Relaxed structures: Hf3Zr2CN4

In Hf3Zr2CN4, one Zr atom in 6 was replaced by W or Pb. All runs used one cell of 30 atoms, in which the atoms and the lattice relaxed.

Hf3Zr2CN4 (C2/m), relaxed in r2SCAN:
{"group": "C2/m", "cell": {"a": 5.61, "b": 3.237, "c": 13.338, "beta": 98.0}, "sites": [["C", "2d", 0, 0.5, 0.5], ["Hf", "2a", 0, 0, 0], ["Hf", "4i", 0.1014, 0.5, 0.8037], ["N", "4i", 0.0968, 0, 0.2905], ["N", "4i", 0.1998, 0.5, 0.0992], ["Zr", "4i", 0.1998, 0, 0.5997]]}

Hf3Zr2CN4 (C2/m), relaxed in r2SCAN+rVV10:
{"group": "C2/m", "cell": {"a": 5.598, "b": 3.23, "c": 13.307, "beta": 98.0}, "sites": [["C", "2d", 0, 0.5, 0.5], ["Hf", "2a", 0, 0, 0], ["Hf", "4i", 0.1014, 0.5, 0.8038], ["N", "4i", 0.0969, 0, 0.2905], ["N", "4i", 0.1998, 0.5, 0.0991], ["Zr", "4i", 0.1999, 0, 0.6]]}

Hf3Zr2CN4 (C2/m), relaxed in HSE06:
{"group": "C2/m", "cell": {"a": 5.597, "b": 3.23, "c": 13.296, "beta": 97.99}, "sites": [["C", "2d", 0, 0.5, 0.5], ["Hf", "2a", 0, 0, 0], ["Hf", "4i", 0.1012, 0.5, 0.8032], ["N", "4i", 0.0973, 0, 0.2917], ["N", "4i", 0.2, 0.5, 0.0996], ["Zr", "4i", 0.1997, 0, 0.5995]]}

Hf3Zr2CN4 (C2/m), relaxed in HISS:
{"group": "C2/m", "cell": {"a": 5.585, "b": 3.223, "c": 13.269, "beta": 98.0}, "sites": [["C", "2d", 0, 0.5, 0.5], ["Hf", "2a", 0, 0, 0], ["Hf", "4i", 0.1012, 0.5, 0.8033], ["N", "4i", 0.0972, 0, 0.2914], ["N", "4i", 0.2, 0.5, 0.0998], ["Zr", "4i", 0.1997, 0, 0.5993]]}

W substituting for Zr in Hf3Zr2CN4 (C2/m), 1 in 6, relaxed in r2SCAN:
30
Lattice="4.8332 -2.7901 0 -4.8332 -2.7901 0 0 1.86 -13.1707" pbc="T T T"
Hf -0.013 -3.714 -13.153
Hf -1.611 -0.94 -13.158
Hf 1.624 -0.924 -13.153
N -1.611 -2.788 -11.854
N 1.613 -2.791 -11.846
N -0.002 -0.001 -11.846
Hf -3.192 -1.875 -10.569
Hf -0.03 -1.875 -10.569
Hf 3.222 -1.826 -10.567
N -0.018 -3.71 -9.303
N -1.611 -0.95 -9.302
N 1.629 -0.92 -9.303
Zr 1.611 -2.792 -7.958
Zr 0 -0.002 -7.958
W -1.611 -2.791 -7.706
C -3.194 -1.877 -6.634
C -0.028 -1.877 -6.634
C 3.222 -1.827 -6.632
Zr 0.033 -3.738 -5.313
Zr -1.611 -0.894 -5.314
Zr 1.578 -0.947 -5.313
N -1.611 -2.792 -3.868
N 1.612 -2.79 -3.83
N -0.001 0 -3.83
Hf -3.221 -1.86 -2.587
Hf -0.001 -1.86 -2.587
Hf 3.222 -1.862 -2.608
N -0.003 -3.719 -1.308
N -1.611 -0.931 -1.31
N 1.614 -0.929 -1.308

W substituting for Zr in Hf3Zr2CN4 (C2/m), 1 in 6, relaxed in PBEsol:
30
Lattice="4.8014 -2.7718 -0.0002 -4.8014 -2.7718 -0.0001 0.0001 1.8472 -13.0809" pbc="T T T"
Hf -0.009 -3.692 -13.065
Hf -1.6 -0.932 -13.071
Hf 1.609 -0.921 -13.065
N -1.6 -2.771 -11.773
N 1.602 -2.774 -11.767
N -0.001 -0.002 -11.767
Hf -3.177 -1.86 -10.489
Hf -0.024 -1.86 -10.489
Hf 3.201 -1.822 -10.486
N -0.024 -3.683 -9.221
N -1.6 -0.952 -9.219
N 1.625 -0.911 -9.221
Zr 1.601 -2.774 -7.906
Zr 0 -0.002 -7.905
W -1.601 -2.771 -7.684
C -3.166 -1.869 -6.59
C -0.035 -1.869 -6.59
C 3.201 -1.806 -6.59
Zr 0.031 -3.712 -5.266
Zr -1.6 -0.89 -5.265
Zr 1.569 -0.941 -5.266
N -1.6 -2.773 -3.859
N 1.601 -2.772 -3.825
N -0.001 0 -3.825
Hf -3.201 -1.848 -2.578
Hf 0 -1.848 -2.578
Hf 3.201 -1.85 -2.592
N -0.001 -3.695 -1.296
N -1.6 -0.925 -1.297
N 1.602 -0.923 -1.296

W substituting for Zr in Hf3Zr2CN4 (C2/m), 1 in 6, relaxed in r2SCAN+rVV10:
30
Lattice="4.8221 -2.7837 -0.0001 -4.8221 -2.7837 -0.0001 0 1.8554 -13.1389" pbc="T T T"
Hf -0.012 -3.706 -13.121
Hf -1.607 -0.937 -13.126
Hf 1.62 -0.923 -13.121
N -1.607 -2.782 -11.825
N 1.609 -2.785 -11.817
N -0.002 -0.002 -11.817
Hf -3.186 -1.871 -10.544
Hf -0.029 -1.871 -10.544
Hf 3.215 -1.824 -10.542
N -0.019 -3.701 -9.279
N -1.607 -0.949 -9.278
N 1.626 -0.918 -9.279
Zr 1.608 -2.786 -7.939
Zr 0 -0.002 -7.939
W -1.607 -2.784 -7.698
C -3.187 -1.873 -6.617
C -0.028 -1.873 -6.617
C 3.215 -1.823 -6.617
Zr 0.032 -3.729 -5.298
Zr -1.607 -0.893 -5.298
Zr 1.575 -0.945 -5.298
N -1.607 -2.786 -3.861
N 1.608 -2.783 -3.823
N -0.001 0 -3.823
Hf -3.214 -1.856 -2.58
Hf -0.001 -1.856 -2.58
Hf 3.215 -1.857 -2.599
N -0.002 -3.711 -1.304
N -1.607 -0.928 -1.306
N 1.61 -0.927 -1.304

W substituting for Zr in Hf3Zr2CN4 (C2/m), 1 in 6, relaxed in HSE06:
30
Lattice="4.8208 -2.7825 -0.0002 -4.8208 -2.7825 -0.0002 0 1.854 -13.1298" pbc="T T T"
Hf -0.019 -3.702 -13.111
Hf -1.607 -0.945 -13.116
Hf 1.626 -0.92 -13.111
N -1.607 -2.783 -11.806
N 1.608 -2.785 -11.803
N -0.001 -0.003 -11.803
Hf -3.182 -1.873 -10.53
Hf -0.032 -1.873 -10.53
Hf 3.214 -1.823 -10.527
N -0.013 -3.704 -9.257
N -1.607 -0.944 -9.254
N 1.62 -0.921 -9.256
Zr 1.608 -2.786 -7.925
Zr -0.001 -0.004 -7.925
W -1.607 -2.778 -7.7
C -3.194 -1.867 -6.608
C -0.019 -1.867 -6.608
C 3.214 -1.83 -6.609
Zr 0.031 -3.726 -5.307
Zr -1.607 -0.895 -5.306
Zr 1.576 -0.943 -5.306
N -1.607 -2.786 -3.875
N 1.609 -2.782 -3.834
N -0.002 0.001 -3.834
Hf -3.213 -1.855 -2.582
Hf -0.001 -1.855 -2.582
Hf 3.214 -1.857 -2.609
N -0.004 -3.71 -1.31
N -1.607 -0.927 -1.312
N 1.611 -0.927 -1.31

W substituting for Zr in Hf3Zr2CN4 (C2/m), 1 in 6, relaxed in HISS:
30
Lattice="4.8111 -2.7766 -0.0002 -4.8111 -2.7766 -0.0002 0 1.8501 -13.0993" pbc="T T T"
Hf -0.02 -3.694 -13.082
Hf -1.604 -0.945 -13.086
Hf 1.623 -0.917 -13.082
N -1.604 -2.778 -11.772
N 1.605 -2.78 -11.773
N -0.002 -0.003 -11.773
Hf -3.176 -1.868 -10.509
Hf -0.031 -1.868 -10.509
Hf 3.207 -1.82 -10.506
N -0.008 -3.698 -9.239
N -1.604 -0.938 -9.236
N 1.612 -0.922 -9.239
Zr 1.604 -2.779 -7.9
Zr -0.001 -0.003 -7.9
W -1.604 -2.77 -7.688
C -3.196 -1.857 -6.589
C -0.011 -1.857 -6.589
C 3.207 -1.835 -6.591
Zr 0.027 -3.715 -5.301
Zr -1.604 -0.897 -5.3
Zr 1.577 -0.939 -5.301
N -1.604 -2.78 -3.864
N 1.606 -2.776 -3.822
N -0.002 0.001 -3.821
Hf -3.207 -1.852 -2.572
Hf -0.001 -1.852 -2.572
Hf 3.207 -1.853 -2.599
N -0.004 -3.702 -1.311
N -1.604 -0.924 -1.312
N 1.607 -0.926 -1.31

Pb substituting for Zr in Hf3Zr2CN4 (C2/m), 1 in 6, relaxed in r2SCAN:
30
Lattice="4.8899 -2.8232 0.0008 -4.8899 -2.8232 0.0008 0 1.8861 -13.4031" pbc="T T T"
N -1.63 -2.818 -12.134
N 1.631 -2.82 -12.125
N -0.001 0.003 -12.126
Hf -3.237 -1.888 -10.829
Hf -0.023 -1.888 -10.829
Hf 3.26 -1.852 -10.83
N 0.103 -3.82 -9.672
N 1.527 -0.997 -9.673
N -1.63 -0.816 -9.669
Zr 1.63 -2.824 -7.97
Zr 0 0 -7.971
Pb -1.63 -2.822 -7.948
C 3.26 -1.973 -6.605
C -3.341 -1.835 -6.604
C 0.081 -1.835 -6.604
Zr -0.022 -3.75 -5.27
Zr -1.63 -0.966 -5.269
Zr 1.652 -0.927 -5.27
N -1.63 -2.823 -3.85
N 1.63 -2.822 -3.851
N 0 0.001 -3.852
Hf -3.254 -1.885 -2.611
Hf -0.006 -1.885 -2.611
Hf 3.26 -1.874 -2.628
N -0.001 -3.766 -1.333
N -1.63 -0.935 -1.335
N 1.631 -0.943 -1.334
Hf -1.63 -2.83 -0.03
Hf 1.636 -2.82 -0.04
Hf 4.884 -2.82 -0.04

Pb substituting for Zr in Hf3Zr2CN4 (C2/m), 1 in 6, relaxed in PBEsol:
30
Lattice="4.86 -2.8061 0.0008 -4.86 -2.8061 0.0009 0.0001 1.8747 -13.2686" pbc="T T T"
N -1.62 -2.801 -12.013
N 1.621 -2.802 -11.996
N 0 0.004 -11.997
Hf -3.214 -1.88 -10.72
Hf -0.026 -1.88 -10.72
Hf 3.24 -1.837 -10.72
N 0.101 -3.797 -9.531
N 1.519 -0.991 -9.532
N -1.62 -0.814 -9.529
Pb -1.62 -2.804 -7.871
Zr 1.62 -2.806 -7.926
Zr -0.001 0 -7.927
C 3.24 -1.959 -6.55
C -3.318 -1.825 -6.548
C 0.078 -1.825 -6.548
Zr -0.014 -3.731 -5.212
Zr -1.62 -0.95 -5.212
Zr 1.634 -0.925 -5.213
N -1.62 -2.805 -3.839
N 1.62 -2.805 -3.835
N 0 0.001 -3.835
Hf -3.237 -1.872 -2.593
Hf -0.003 -1.872 -2.593
Hf 3.24 -1.865 -2.606
N -0.002 -3.743 -1.317
N -1.62 -0.931 -1.318
N 1.622 -0.937 -1.317
Hf -1.62 -2.81 -0.022
Hf 1.624 -2.804 -0.03
Hf -0.004 0.002 -0.031

Pb substituting for Zr in Hf3Zr2CN4 (C2/m), 1 in 6, relaxed in r2SCAN+rVV10:
30
Lattice="4.8791 -2.8169 0.0008 -4.8791 -2.8169 0.0008 0 1.8818 -13.3588" pbc="T T T"
N -1.626 -2.812 -12.094
N 1.627 -2.814 -12.083
N -0.001 0.003 -12.084
Hf -3.228 -1.886 -10.794
Hf -0.024 -1.886 -10.794
Hf 3.253 -1.847 -10.794
N 0.105 -3.813 -9.63
N 1.522 -0.996 -9.631
N -1.626 -0.813 -9.627
Zr 1.627 -2.817 -7.956
Zr 0 0 -7.957
Pb -1.626 -2.816 -7.926
C 3.253 -1.967 -6.587
C -3.332 -1.832 -6.586
C 0.079 -1.832 -6.586
Zr -0.02 -3.742 -5.251
Zr -1.626 -0.962 -5.251
Zr 1.647 -0.926 -5.252
N -1.626 -2.816 -3.841
N 1.627 -2.816 -3.842
N 0 0.001 -3.843
Hf -3.247 -1.881 -2.602
Hf -0.005 -1.881 -2.602
Hf 3.253 -1.87 -2.619
N -0.001 -3.758 -1.327
N -1.626 -0.933 -1.329
N 1.628 -0.941 -1.328
Hf -1.626 -2.823 -0.028
Hf 1.632 -2.814 -0.037
Hf 4.873 -2.814 -0.037

Pb substituting for Zr in Hf3Zr2CN4 (C2/m), 1 in 6, relaxed in HSE06:
30
Lattice="4.8807 -2.8179 0.0008 -4.8807 -2.8179 0.0008 0 1.8825 -13.3504" pbc="T T T"
N -1.627 -2.812 -12.078
N 1.629 -2.815 -12.068
N -0.002 0.003 -12.069
Hf -3.228 -1.886 -10.778
Hf -0.026 -1.886 -10.778
Hf 3.254 -1.846 -10.779
N 0.113 -3.819 -9.612
N 1.514 -1.001 -9.613
N -1.627 -0.803 -9.608
Pb -1.627 -2.817 -7.913
Zr 1.627 -2.818 -7.94
Zr -0.001 0 -7.941
C 3.254 -1.966 -6.585
C -3.331 -1.833 -6.584
C 0.078 -1.833 -6.584
Zr -0.021 -3.743 -5.253
Zr -1.627 -0.964 -5.253
Zr 1.648 -0.926 -5.254
N -1.627 -2.817 -3.855
N 1.627 -2.817 -3.852
N 0 0 -3.853
Hf -3.247 -1.882 -2.609
Hf -0.007 -1.882 -2.609
Hf 3.254 -1.869 -2.629
N -0.001 -3.76 -1.333
N -1.627 -0.933 -1.335
N 1.628 -0.942 -1.334
Hf -1.627 -2.826 -0.028
Hf 1.635 -2.814 -0.038
Hf 4.873 -2.814 -0.038

Pb substituting for Zr in Hf3Zr2CN4 (C2/m), 1 in 6, relaxed in HISS:
30
Lattice="4.87 -2.8118 0.0007 -4.87 -2.8118 0.0007 0 1.8779 -13.3279" pbc="T T T"
N -1.623 -2.807 -12.056
N 1.626 -2.81 -12.047
N -0.002 0.002 -12.047
Hf -3.22 -1.883 -10.758
Hf -0.027 -1.883 -10.758
Hf 3.247 -1.842 -10.757
N 0.12 -3.816 -9.605
N 1.503 -1.004 -9.605
N -1.623 -0.793 -9.601
Pb -1.623 -2.811 -7.88
Zr 1.624 -2.812 -7.928
Zr 0 0 -7.929
C 3.247 -1.959 -6.574
C -3.322 -1.831 -6.575
C 0.075 -1.831 -6.575
Zr -0.021 -3.736 -5.248
Zr -1.623 -0.962 -5.248
Zr 1.645 -0.924 -5.249
N -1.623 -2.811 -3.844
N 1.623 -2.812 -3.844
N 0 0 -3.844
Hf -3.239 -1.878 -2.601
Hf -0.008 -1.878 -2.601
Hf 3.247 -1.866 -2.621
N 0 -3.752 -1.332
N -1.623 -0.931 -1.334
N 1.623 -0.94 -1.332
Hf -1.623 -2.819 -0.032
Hf 1.631 -2.808 -0.041
Hf 4.862 -2.808 -0.041
